Relaxed structures: ZnSiN2

Biaxial strain was applied to ZnSiN2 in the (110) plane. Positive strain is tensile. Indices refer to the conventional cell of the ordered crystal (I-42d). The atoms and the rest of the lattice relaxed, so that the only stress is the imposed one.

ZnSiN2 (I-42d), relaxed in HISS (our DFT code):
{"group": "I-42d", "cell": {"a": 4.421, "c": 8.254}, "sites": [["N", "8d", 0.1931, 0.75, 0.625], ["Si", "4b", 0, 0, 0.5], ["Zn", "4a", 0, 0, 0]]}

ZnSiN2 (I-42d), -2% biaxial strain in the (110) plane, relaxed in r2SCAN (our DFT code):
{"group": "Fdd2", "cell": {"a": 6.154, "b": 6.363, "c": 8.133}, "sites": [["N", "16b", 0.0264, 0.2215, 0.8737], ["Si", "8a", 0, 0, 0.7504], ["Zn", "8a", 0, 0, 0.2523]]}

ZnSiN2 (I-42d), -2% biaxial strain in the (110) plane, relaxed in PBEsol (our DFT code):
{"group": "Fdd2", "cell": {"a": 6.135, "b": 6.345, "c": 8.167}, "sites": [["N", "16b", 0.0251, 0.2228, 0.8736], ["Si", "8a", 0, 0, 0.7505], ["Zn", "8a", 0, 0, 0.2523]]}

ZnSiN2 (I-42d), -2% biaxial strain in the (110) plane, relaxed in HISS (our DFT code):
{"group": "Fdd2", "cell": {"a": 6.127, "b": 6.333, "c": 8.089}, "sites": [["N", "16b", 0.0268, 0.2788, 0.1263], ["Si", "8a", 0, 0, 0.7496], ["Zn", "8a", 0, 0, 0.2478]]}

ZnSiN2 (I-42d), -2% biaxial strain in the (110) plane, relaxed in HSE06 (our DFT code):
{"group": "Fdd2", "cell": {"a": 6.164, "b": 6.373, "c": 8.123}, "sites": [["N", "16b", 0.0269, 0.279, 0.1263], ["Si", "8a", 0, 0, 0.7496], ["Zn", "8a", 0, 0, 0.2478]]}

ZnSiN2 (I-42d), -1% biaxial strain in the (110) plane, relaxed in r2SCAN (our DFT code):
{"group": "Fdd2", "cell": {"a": 6.217, "b": 6.32, "c": 8.216}, "sites": [["N", "16b", 0.0273, 0.2783, 0.1256], ["Si", "8a", 0, 0, 0.7498], ["Zn", "8a", 0, 0, 0.249]]}

ZnSiN2 (I-42d), -1% biaxial strain in the (110) plane, relaxed in PBEsol (our DFT code):
{"group": "Fdd2", "cell": {"a": 6.198, "b": 6.301, "c": 8.25}, "sites": [["N", "16b", 0.026, 0.277, 0.1256], ["Si", "8a", 0, 0, 0.7498], ["Zn", "8a", 0, 0, 0.2489]]}

ZnSiN2 (I-42d), -1% biaxial strain in the (110) plane, relaxed in HISS (our DFT code):
{"group": "Fdd2", "cell": {"a": 6.189, "b": 6.291, "c": 8.172}, "sites": [["N", "16b", 0.0276, 0.2214, 0.8744], ["Si", "8a", 0, 0, 0.7502], ["Zn", "8a", 0, 0, 0.251]]}

ZnSiN2 (I-42d), -1% biaxial strain in the (110) plane, relaxed in HSE06 (our DFT code):
{"group": "Fdd2", "cell": {"a": 6.227, "b": 6.33, "c": 8.206}, "sites": [["N", "16b", 0.0278, 0.2788, 0.1256], ["Si", "8a", 0, 0, 0.7498], ["Zn", "8a", 0, 0, 0.249]]}

ZnSiN2 (I-42d), +1% biaxial strain in the (110) plane, relaxed in r2SCAN (our DFT code):
{"group": "Fdd2", "cell": {"a": 6.243, "b": 6.343, "c": 8.382}, "sites": [["N", "16b", 0.0279, 0.2789, 0.8755], ["Si", "8a", 0, 0, 0.4998], ["Zn", "8a", 0, 0, 0.9992]]}

ZnSiN2 (I-42d), +1% biaxial strain in the (110) plane, relaxed in PBEsol (our DFT code):
{"group": "Fdd2", "cell": {"a": 6.223, "b": 6.323, "c": 8.417}, "sites": [["N", "16b", 0.0266, 0.2776, 0.8755], ["Si", "8a", 0, 0, 0.4998], ["Zn", "8a", 0, 0, 0.9991]]}

ZnSiN2 (I-42d), +1% biaxial strain in the (110) plane, relaxed in HISS (our DFT code):
{"group": "Fdd2", "cell": {"a": 6.215, "b": 6.314, "c": 8.337}, "sites": [["N", "16b", 0.0283, 0.2793, 0.8755], ["Si", "8a", 0, 0, 0.4998], ["Zn", "8a", 0, 0, 0.9992]]}

ZnSiN2 (I-42d), +2% biaxial strain in the (110) plane, relaxed in r2SCAN (our DFT code):
{"group": "Fdd2", "cell": {"a": 6.209, "b": 6.405, "c": 8.465}, "sites": [["N", "16b", 0.0278, 0.2202, 0.6241], ["Si", "8a", 0, 0, 0.5004], ["Zn", "8a", 0, 0, 0.0013]]}

ZnSiN2 (I-42d), +2% biaxial strain in the (110) plane, relaxed in PBEsol (our DFT code):
{"group": "Fdd2", "cell": {"a": 6.189, "b": 6.386, "c": 8.5}, "sites": [["N", "16b", 0.0265, 0.2215, 0.624], ["Si", "8a", 0, 0, 0.5004], ["Zn", "8a", 0, 0, 0.0015]]}

ZnSiN2 (I-42d), +2% biaxial strain in the (110) plane, relaxed in HISS (our DFT code):
{"group": "Fdd2", "cell": {"a": 6.181, "b": 6.377, "c": 8.419}, "sites": [["N", "16b", 0.0281, 0.2198, 0.6242], ["Si", "8a", 0, 0, 0.5004], ["Zn", "8a", 0, 0, 0.0013]]}

ZnSiN2 (I-42d), +2% biaxial strain in the (110) plane, relaxed in LDA (CP2K):
{"group": "Fdd2", "cell": {"a": 6.142, "b": 6.336, "c": 8.445}, "sites": [["N", "16b", 0.0266, 0.2215, 0.624], ["Si", "8a", 0, 0, 0.5004], ["Zn", "8a", 0, 0, 0.0016]]}

ZnSiN2 (I-42d), +2% biaxial strain in the (110) plane, other dimensions held, relaxed in r2SCAN (our DFT code):
{"group": "Fdd2", "cell": {"a": 6.28, "b": 6.405, "c": 8.465}, "sites": [["N", "16b", 0.0285, 0.2202, 0.6245], ["Si", "8a", 0, 0, 0.5003], ["Zn", "8a", 0, 0, 0.0007]]}

ZnSiN2 (I-42d), +2% biaxial strain in the (110) plane, other dimensions held, relaxed in PBEsol (our DFT code):
{"group": "Fdd2", "cell": {"a": 6.261, "b": 6.386, "c": 8.5}, "sites": [["N", "16b", 0.0272, 0.2216, 0.6245], ["Si", "8a", 0, 0, 0.5003], ["Zn", "8a", 0, 0, 0.0008]]}

ZnSiN2 (I-42d), +2% biaxial strain in the (110) plane, other dimensions held, relaxed in HISS (our DFT code):
{"group": "Fdd2", "cell": {"a": 6.252, "b": 6.377, "c": 8.419}, "sites": [["N", "16b", 0.0288, 0.2199, 0.6245], ["Si", "8a", 0, 0, 0.5003], ["Zn", "8a", 0, 0, 0.0007]]}

ZnSiN2 (I-42d), +2% biaxial strain in the (110) plane, other dimensions held, relaxed in HSE06 (our DFT code):
{"group": "Fdd2", "cell": {"a": 6.29, "b": 6.416, "c": 8.454}, "sites": [["N", "16b", 0.029, 0.2803, 0.8755], ["Si", "8a", 0, 0, 0.4997], ["Zn", "8a", 0, 0, 0.9993]]}
